Computed properties of Y2IrSi2 (P4/mbm)

The starting structure is a calculated one from the Open Quantum Materials Database.

Method
Our DFT code relaxed the cell in r2SCAN, with our DFT code's soft PAW datasets, plane waves to 500 eV, Gaussian smearing of 0.1 eV. A copy was also relaxed with the hybrid HSE06 (our DFT code), PBEsol (our DFT code) and the machine-learned potential PET-OMAD-S.

Computing times, on virtual CPUs of a shared AMD EPYC server
Method | k-points | One run
r2SCAN (our DFT code) | 5×5×7 | 50 s on 1 CPU
PBEsol (our DFT code) | 5×5×7 | 23 s on 1 CPU
r2SCAN+rVV10 (VASP) | 5×5×7 | not given
r2SCAN-L (VASP) | 5×5×7 | not given
HSE06 (our DFT code) | 5×5×7 | 63 s on 4 CPUs
PET-OMAD-S | n/a | under 1 s on 1 CPU
One run is the wall time to compute the 10-atom cell from scratch, at fixed geometry with those k-points, plus any analysis of its bands, orbitals and charges, which differs between methods.

HSE06 tends to make a metal's bands too wide and its moments too large, so a GGA is often nearer to measurement. The density of states is a broadened average over interpolated bands, and can be 20% or more from the value at the Fermi level itself.

Structure
data_Y2IrSi2
_symmetry_space_group_name_H-M 'P4/mbm'
_symmetry_Int_Tables_number 127
_cell_length_a 6.497
_cell_length_b 6.497
_cell_length_c 4.477
_cell_angle_alpha 90
_cell_angle_beta 90
_cell_angle_gamma 90
loop_
_atom_site_label
_atom_site_fract_x
_atom_site_fract_y
_atom_site_fract_z
Si1 0.1336 0.3664 0.5
Y1 0.3243 0.1757 0
Ir1 0 0 0.5

Properties
Formation energy (eV/atom): r2SCAN gives −1.027, HSE06 gives −1.077, PBEsol gives −1.009, PET-OMAD-S gives −1.025
Volume per atom (Å³): r2SCAN gives 18.90, HSE06 gives 18.75, PBEsol gives 18.44, PET-OMAD-S gives 18.45
Density of states at E_F (states/eV per atom): r2SCAN gives 0.47, HSE06 gives 0.40, PBEsol gives 0.49
Highest phonon at Γ (cm⁻¹): PBEsol gives 407, PET-OMAD-S gives 402

It has no band gap in r2SCAN. It has none in HSE06 either.

Stability
At 0 K, PBEsol finds it unstable against strain.